Relaxed structures: Bi

In pure Bi, every Bi atom was replaced by In, Sn or Sb. Each began in the structure of Bi, and the atoms and the lattice relaxed within its symmetry.

Bi (Pmma), unstable to distortion according to a learned potential, relaxed in TPSS (VASP) (doubtful: it relaxed to a cell whose proportions differ from the given one's by over 8%):
{"group": "Pmma", "cell": {"a": 6.046, "b": 3.262, "c": 3.385}, "sites": [["Bi", "2e", 0.25, 0, 0.3146]]}

In (started in P6/mmm), unstable to distortion according to a learned potential, relaxed in TPSS (VASP):
{"group": "Cmmm", "cell": {"a": 3.185, "b": 5.512, "c": 3.074}, "sites": [["In", "2b", 0, 0.5, 0]]}

In (started in P6/mmm), unstable to distortion according to a learned potential, relaxed in LDA (SIESTA):
{"group": "Cmmm", "cell": {"a": 3.128, "b": 5.406, "c": 3.016}, "sites": [["In", "2a", 0, 0, 0]]}

Sn (P6/mmm), unstable to distortion according to a learned potential, relaxed in PBEsol (VASP):
{"group": "P6/mmm", "cell": {"a": 3.2, "c": 3.034}, "sites": [["Sn", "1a", 0, 0, 0]]}

Sn (started in P6/mmm), unstable to distortion according to a learned potential, relaxed in TPSS (VASP):
{"group": "Cmmm", "cell": {"a": 3.222, "b": 5.602, "c": 3.062}, "sites": [["Sn", "2b", 0, 0.5, 0]]}

Sn (started in P6/mmm), unstable to distortion according to a learned potential, relaxed in LDA (SIESTA):
{"group": "Cmmm", "cell": {"a": 3.186, "b": 5.534, "c": 3.017}, "sites": [["Sn", "2a", 0, 0, 0]]}

Sb (started in Pm-3m), unstable to distortion according to a learned potential, relaxed in TPSS (VASP):
{"group": "P4/mmm", "cell": {"a": 3.094, "c": 3.096}, "sites": [["Sb", "1b", 0, 0, 0.5]]}
